Orthorhombic HfNb3Se5O3 from first principles

HfNb3Se5O3 was modelled from HfV3O8 (Pmmm; itself made from VO2 by substitution) by replacing V by Ta, then replacing 62.5% of the O by Se in an ordered pattern, then replacing Ta by Nb.

The DFT code relaxed the cell in PBEsol, with the DFT code's soft PAW datasets, plane waves to 420 eV, Gaussian smearing of 0.1 eV. That geometry also served for r2SCAN. A copy was also relaxed with the machine-learned potential SevenNet-l3i5.

Computing times, on virtual CPUs of a shared Intel Xeon (Granite Rapids) server
Method | k-points | One run
PBEsol | 10×4×4 | 4.2 min on 1 CPU
r2SCAN | 10×4×4 | 8.1 min on 2 CPUs
SevenNet-l3i5 | n/a | under 1 s on 1 CPU
One run is the wall time to compute the 12-atom cell from scratch, at fixed geometry with those k-points, plus any analysis of its bands, orbitals and charges, which differs between methods.

A machine-learned potential finds that this structure, once disturbed, distorts and gains at least 5 meV per atom. The density of states is a broadened average over interpolated bands, and can be 20% or more from the value at the Fermi level itself.

The crystal is orthorhombic (Pmm2). Its primitive cell in JSON:
{"lattice_angstrom": [[0.0, 0.0, -3.3388], [0.0, -8.9316, 0.0], [-7.7916, 0.0, 0.0]], "species": ["O", "O", "O", "Se", "Se", "Se", "Se", "Se", "Nb", "Nb", "Nb", "Hf"], "fractional": [[0.0, 0.0, 0.6818], [0.0, 0.0, 0.3624], [0.0, 0.5, 0.2012], [0.5, 0.2859, 0.4904], [0.5, 0.7141, 0.4904], [0.0, 0.5, 0.8004], [0.5, 0.8042, 0.0208], [0.5, 0.1958, 0.0208], [0.0, 0.0, 0.9215], [0.5, 0.0, 0.4844], [0.0, 0.5, 0.4706], [0.5, 0.5, 0.0552]]}

Method | Formation energy (eV/atom) | Volume per atom (Å³) | Density of states within 0.4 eV of E_F (states/eV per atom)
PBEsol | −1.451 | 19.36 | 0.33
SevenNet-l3i5 | −1.386 | 20.42 | n/a
r2SCAN | n/a | n/a | 0.29

It has no band gap in PBEsol, and the states at the Fermi level are mainly Nb d.

At 0 K, SevenNet-l3i5 finds it unstable, with imaginary vibration in a supercell of 48 atoms (down to 60i cm⁻¹).